Relaxed structures: Hf3IrAu2Al3

Hydrostatic pressure was applied to Hf3IrAu2Al3. The atoms and the lattice relaxed at each pressure.

Hf3IrAu2Al3 (P-62m), relaxed in PBEsol (VASP):
{"group": "P-62m", "cell": {"a": 6.674, "c": 4.072}, "sites": [["Al", "3g", 0, 0.2416, 0.5], ["Au", "2d", "1/3", "2/3", 0.5], ["Hf", "3f", 0, 0.5906, 0], ["Ir", "1a", 0, 0, 0]]}

Hf3IrAu2Al3 (P-62m), relaxed in MS0 (VASP):
{"group": "P-62m", "cell": {"a": 6.679, "c": 4.068}, "sites": [["Al", "3g", 0, 0.2421, 0.5], ["Au", "2d", "1/3", "2/3", 0.5], ["Hf", "3f", 0, 0.5914, 0], ["Ir", "1a", 0, 0, 0]]}

Hf3IrAu2Al3 (P-62m), at 4 GPa, relaxed in r2SCAN (VASP):
{"group": "P-62m", "cell": {"a": 6.641, "c": 4.067}, "sites": [["Al", "3g", 0, 0.2403, 0.5], ["Au", "2d", "1/3", "2/3", 0.5], ["Hf", "3f", 0, 0.5886, 0], ["Ir", "1a", 0, 0, 0]]}

Hf3IrAu2Al3 (P-62m), at 4 GPa, relaxed in PBEsol (VASP):
{"group": "P-62m", "cell": {"a": 6.619, "c": 4.045}, "sites": [["Al", "3g", 0, 0.2414, 0.5], ["Au", "2d", "1/3", "2/3", 0.5], ["Hf", "3f", 0, 0.5891, 0], ["Ir", "1a", 0, 0, 0]]}

Hf3IrAu2Al3 (P-62m), at 4 GPa, relaxed in MS0 (VASP):
{"group": "P-62m", "cell": {"a": 6.625, "c": 4.04}, "sites": [["Al", "3g", 0, 0.2419, 0.5], ["Au", "2d", "1/3", "2/3", 0.5], ["Hf", "3f", 0, 0.59, 0], ["Ir", "1a", 0, 0, 0]]}

Hf3IrAu2Al3 (P-62m), at 8 GPa, relaxed in r2SCAN (VASP):
{"group": "P-62m", "cell": {"a": 6.591, "c": 4.043}, "sites": [["Al", "3g", 0, 0.2402, 0.5], ["Au", "2d", "1/3", "2/3", 0.5], ["Hf", "3f", 0, 0.5874, 0], ["Ir", "1a", 0, 0, 0]]}

Hf3IrAu2Al3 (P-62m), at 8 GPa, relaxed in PBEsol (VASP):
{"group": "P-62m", "cell": {"a": 6.569, "c": 4.021}, "sites": [["Al", "3g", 0, 0.2412, 0.5], ["Au", "2d", "1/3", "2/3", 0.5], ["Hf", "3f", 0, 0.5878, 0], ["Ir", "1a", 0, 0, 0]]}

Hf3IrAu2Al3 (P-62m), at 8 GPa, relaxed in MS0 (VASP):
{"group": "P-62m", "cell": {"a": 6.576, "c": 4.016}, "sites": [["Al", "3g", 0, 0.2417, 0.5], ["Au", "2d", "1/3", "2/3", 0.5], ["Hf", "3f", 0, 0.5888, 0], ["Ir", "1a", 0, 0, 0]]}

Hf3IrAu2Al3 (P-62m), at 12 GPa, relaxed in r2SCAN (VASP):
{"group": "P-62m", "cell": {"a": 6.545, "c": 4.022}, "sites": [["Al", "3g", 0, 0.24, 0.5], ["Au", "2d", "1/3", "2/3", 0.5], ["Hf", "3f", 0, 0.5862, 0], ["Ir", "1a", 0, 0, 0]]}

Hf3IrAu2Al3 (P-62m), at 12 GPa, relaxed in PBEsol (VASP):
{"group": "P-62m", "cell": {"a": 6.524, "c": 3.999}, "sites": [["Al", "3g", 0, 0.241, 0.5], ["Au", "2d", "1/3", "2/3", 0.5], ["Hf", "3f", 0, 0.5867, 0], ["Ir", "1a", 0, 0, 0]]}

Hf3IrAu2Al3 (P-62m), at 12 GPa, relaxed in MS0 (VASP):
{"group": "P-62m", "cell": {"a": 6.531, "c": 3.994}, "sites": [["Al", "3g", 0, 0.2416, 0.5], ["Au", "2d", "1/3", "2/3", 0.5], ["Hf", "3f", 0, 0.5878, 0], ["Ir", "1a", 0, 0, 0]]}
